Magnetic moments of KLaMnO3 (C2/m)

The starting structure is that of KLaPdO3 (C2/m), with Pd replaced by Mn.

VASP relaxed the atoms and the lattice in PBE+U, with PBE PAW potentials (O, K_sv, Mn_pv, La), a 520 eV cutoff, Gaussian smearing of 0.05 eV, U = 3.9 eV on Mn d and 4×3×3 k-points along the computed cell's own vectors. r2SCAN was run once at that geometry, with no U, from the same starting spins. The spins are collinear and spin–orbit coupling is left out, so no moment has an orbital part. An atom's moment is the part within a sphere round it, so the atoms' moments needn't add up to the cell's. In a test, such moments on V to Ni lay typically 0.2 to 0.4 μB from measured ordered moments. In a test, a search of spin orders like the one below ended with antiparallel spins for three in four known antiferromagnets, and with parallel ones for seven in eight ferromagnets.

Computing times, on virtual CPUs of a shared Intel Xeon server
Method | k-points | Work | Runs | Total CPU time
PBE+U (VASP) | 4×3×3 | 1 cell of 24 atoms, relaxed | 10 | 9.4 h
r2SCAN (VASP) | 4×3×3 | 1 cell of 24 atoms, fixed geometry | 1 | 96 min
A total includes any relaxation, mostly from another method's geometry, and further runs for band edges, spin states, other properties or references, whose cells and meshes can differ.

The PBE+U formation energy is against the pure elements, each relaxed by the same method but with no U on Mn. It includes the fitted corrections of Wang et al. (2021) that the Materials Project uses: −0.687 eV for each O and −1.668 eV for each Mn. In a test on known compounds, such values lay typically 0.05 eV per atom from measured enthalpies, and over 0.18 in one case of ten. It doesn't show whether the crystal is stable against other compounds.

Property | Method and value
Net spin moment of the 24-atom cell | PBE+U gives 0.00 μB, r2SCAN gives 0.00 μB
Formation energy | PBE+U gives −2.564 eV/atom
Volume | PBE+U gives 16.77 Å³ per atom

In PBE+U the state given has antiparallel spins that cancel, and a gap at the computed k-points. Its spins started with sizes of 5 μB on Mn. The cell was doubled to hold this order. The crystal was first relaxed from a start with parallel spins, and two other patterns of signs were then tried at that geometry. The lower lay 35 meV per atom of Mn below the first state, so it was relaxed in its turn and is the one given. The first had parallel spins, with a net moment of 19.62 μB for this cell. An order that wasn't tried may lie lower. The relaxation kept the symmetry of the atoms and their starting spins. Any distortions of under 0.02 Å were then averaged out.

The crystal is monoclinic (C2/m). Its 24-atom cell in fractional coordinates:
a, b, c = 7.242, 7.388, 8.083 Å; α, β, γ = 90°, 106.2°, 103.67°
O 0.7054 0.7238 0.9263
O 0.66 0.1328 0.915
O 0.022 0.7999 0.7555
O 0.34 0.8672 0.585
O 0.978 0.2001 0.7445
O 0.2946 0.2762 0.5737
O 0.7054 0.7238 0.4263
O 0.66 0.1328 0.415
O 0.022 0.7999 0.2555
O 0.34 0.8672 0.085
O 0.978 0.2001 0.2445
O 0.2946 0.2762 0.0737
K 0.6911 0.4273 0.6728
K 0.3089 0.5727 0.8272
K 0.6911 0.4273 0.1728
K 0.3089 0.5727 0.3272
Mn 0.015 0.7656 0.5038
Mn 0.985 0.2344 0.9962
Mn 0.015 0.7656 0.0038
Mn 0.985 0.2344 0.4962
La 0.3052 0.0809 0.8263
La 0.6948 0.9191 0.6737
La 0.3052 0.0809 0.3263
La 0.6948 0.9191 0.1737

Spin moments in μB, in the same order of atoms:
PBE+U: −0.02 0.02 0.00 0.02 0.00 −0.02 0.02 −0.02 0.00 −0.02 0.00 0.02 0.00 0.00 0.00 0.00 4.47 4.47 −4.47 −4.47 0.01 0.01 −0.01 −0.01
r2SCAN: −0.05 0.04 0.00 0.04 0.00 −0.05 0.05 −0.04 0.00 −0.04 0.00 0.05 0.00 0.00 0.00 0.00 4.31 4.31 −4.31 −4.31 0.01 0.01 −0.01 −0.01